Computed properties of InSiP (R3m)

This crystal was built from AlSiP (R3m) by replacing Al by In.

The geometry is from r2SCAN (VASP, 450 eV cutoff) under symmetry constraints. Single-point runs followed with the hybrid HSE06 (VASP). Values from PBEsol (VASP) follow a separate relaxation.

Computing times, on virtual CPUs of a shared Intel Xeon server
Method | k-points | One run
r2SCAN (VASP) | 10×10×10 | 4.6 min on 2 CPUs
PBEsol (VASP) | 10×10×10 | 2.6 min on 1 CPU
r2SCAN+D3(BJ) (VASP) | 10×10×10 | 11 min on 1 CPU
TM (VASP) | 10×10×10 | 51 min on 1 CPU
HSE06 (VASP) | 6×6×6 | 12 min on 16 CPUs
One run is the wall time to compute the 6-atom cell from scratch, at fixed geometry with those k-points, plus any analysis of its bands, orbitals and charges, which differs between methods.

The formation energy's elemental references include orthorhombic P. For the thermal conductivity, force constants were fitted to randomly displaced supercells, with k-meshes of their own, for the phonons' Boltzmann equation with three-phonon, four-phonon and isotope scattering. The crystal is perfect, ordered and at its 0 K volume, and conduction and scattering by electrons are left out. With r2SCAN or PBEsol, half of about 90 measured crystals came within a fifth and nine in ten within a factor of 2, not counting the softest and most anharmonic, for which no value is given. Where no program gave Born charges under r2SCAN, PBEsol's were used, which in eleven tests changed a value by up to 4%. A learned potential lacks long-range dipole forces, and is typically 10 to 25% from DFT.

Method | Band gap (eV) | Formation energy (eV/atom) | Volume per atom (Å³) | Mean lattice thermal conductivity at 300 K (W/(m K))
r2SCAN | 1.13 | −0.184 | 23.70 | 38.3
HSE06 | 1.51 | n/a | n/a | n/a
PBEsol | 0.77 | −0.085 | 23.45 | 32.3

In r2SCAN the gap is nearly direct; the valence edge is mainly P p and Si p.

At 0 K, r2SCAN finds no imaginary vibration at the zone centre.

The crystal is trigonal (R3m). Its primitive cell in POSCAR format:
InSiP
1.0
4.0378 0 0
-2.0189 -3.4969 0
0 2.3312 -10.0701
In Si P
2 2 2
Direct
0.9967 0.9934 0.9901
0.4459 0.8918 0.3376
0.2196 0.4391 0.6587
0.91 0.82 0.73
0.1445 0.289 0.4336
0.3626 0.7253 0.0879